Relaxed structures: Sr2RuZnO6

In Sr2RuZnO6, every Zn atom was replaced by Cd or Hg. Each began in the structure of Sr2RuZnO6, and the atoms and the lattice relaxed within its symmetry.

Sr2RuZnO6 (C2/m), spin-polarized, relaxed in WC (SIESTA):
{"group": "C2/m", "cell": {"a": 9.613, "b": 5.539, "c": 5.625, "beta": 125.54}, "sites": [["O", "4i", 0.2414, 0.5, 0.7992], ["O", "8j", 0.0308, 0.2568, 0.2911], ["Ru", "2d", 0, 0.5, 0.5], ["Sr", "4i", 0.2499, 0.5, 0.2525], ["Zn", "2a", 0, 0, 0]]}

Sr2RuCdO6 (C2/m), spin-polarized, relaxed in PBEsol (our DFT code):
{"group": "C2/m", "cell": {"a": 9.776, "b": 5.65, "c": 5.802, "beta": 124.29}, "sites": [["Cd", "2a", 0, 0, 0], ["O", "4i", 0.2249, 0.5, 0.8157], ["O", "8j", 0.0535, 0.263, 0.3271], ["Ru", "2d", 0, 0.5, 0.5], ["Sr", "4i", 0.2464, 0, 0.7341]]}

Sr2RuCdO6 (C2/m), spin-polarized, relaxed in HSE06 (our DFT code):
{"group": "C2/m", "cell": {"a": 9.838, "b": 5.71, "c": 5.801, "beta": 124.76}, "sites": [["Cd", "2a", 0, 0, 0], ["O", "4i", 0.2216, 0.5, 0.807], ["O", "8j", 0.0504, 0.2666, 0.3228], ["Ru", "2d", 0, 0.5, 0.5], ["Sr", "4i", 0.2473, 0, 0.7342]]}

Sr2RuHgO6 (C2/m), spin-polarized, unstable to distortion according to a learned potential, relaxed in PBEsol (our DFT code):
{"group": "C2/m", "cell": {"a": 9.923, "b": 5.582, "c": 5.776, "beta": 121.06}, "sites": [["Hg", "2a", 0, 0, 0], ["O", "4i", 0.2062, 0.5, 0.8085], ["O", "8j", 0.0657, 0.2594, 0.3393], ["Ru", "2d", 0, 0.5, 0.5], ["Sr", "4i", 0.2423, 0, 0.7273]]}

Sr2RuHgO6 (C2/m), spin-polarized, unstable to distortion according to a learned potential, relaxed in HSE06 (our DFT code):
{"group": "C2/m", "cell": {"a": 10.006, "b": 5.674, "c": 5.785, "beta": 122.15}, "sites": [["Hg", "2a", 0, 0, 0], ["O", "4i", 0.2044, 0.5, 0.8028], ["O", "8j", 0.0617, 0.2635, 0.3348], ["Ru", "2d", 0, 0.5, 0.5], ["Sr", "4i", 0.2434, 0, 0.7247]]}

Sr2RuHgO6 (C2/m), spin-polarized, unstable to distortion according to a learned potential, relaxed in WC (SIESTA):
{"group": "C2/m", "cell": {"a": 9.861, "b": 5.628, "c": 5.866, "beta": 122.3}, "sites": [["Hg", "2a", 0, 0, 0], ["O", "4i", 0.2133, 0.5, 0.8134], ["O", "8j", 0.0635, 0.2605, 0.3398], ["Ru", "2d", 0, 0.5, 0.5], ["Sr", "4i", 0.2429, 0, 0.7299]]}

Sr2RuHgO6 (C2/m), held on the lattice of Sr2RuZnO6, spin-polarized, relaxed in r2SCAN (our DFT code):
{"group": "C2/m", "cell": {"a": 9.628, "b": 5.554, "c": 5.621, "beta": 125.55}, "sites": [["Hg", "2a", 0, 0, 0], ["O", "4i", 0.2269, 0.5, 0.8271], ["O", "8j", 0.0578, 0.2642, 0.329], ["Ru", "2d", 0, 0.5, 0.5], ["Sr", "4i", 0.2494, 0.5, 0.2609]]}

Sr2RuHgO6 (C2/m), held on the lattice of Sr2RuZnO6, spin-polarized, relaxed in PBEsol (our DFT code):
{"group": "C2/m", "cell": {"a": 9.58, "b": 5.521, "c": 5.607, "beta": 125.53}, "sites": [["Hg", "2a", 0, 0, 0], ["O", "4i", 0.227, 0.5, 0.8312], ["O", "8j", 0.0603, 0.2637, 0.3328], ["Ru", "2d", 0, 0.5, 0.5], ["Sr", "4i", 0.2489, 0.5, 0.2616]]}

Sr2RuHgO6 (C2/m), held on the lattice of Sr2RuZnO6, spin-polarized, relaxed in HSE06 (our DFT code):
{"group": "C2/m", "cell": {"a": 9.601, "b": 5.566, "c": 5.633, "beta": 125.76}, "sites": [["Hg", "2a", 0, 0, 0], ["O", "4i", 0.2243, 0.5, 0.8248], ["O", "8j", 0.0568, 0.2665, 0.3297], ["Ru", "2d", 0, 0.5, 0.5], ["Sr", "4i", 0.2494, 0.5, 0.2617]]}
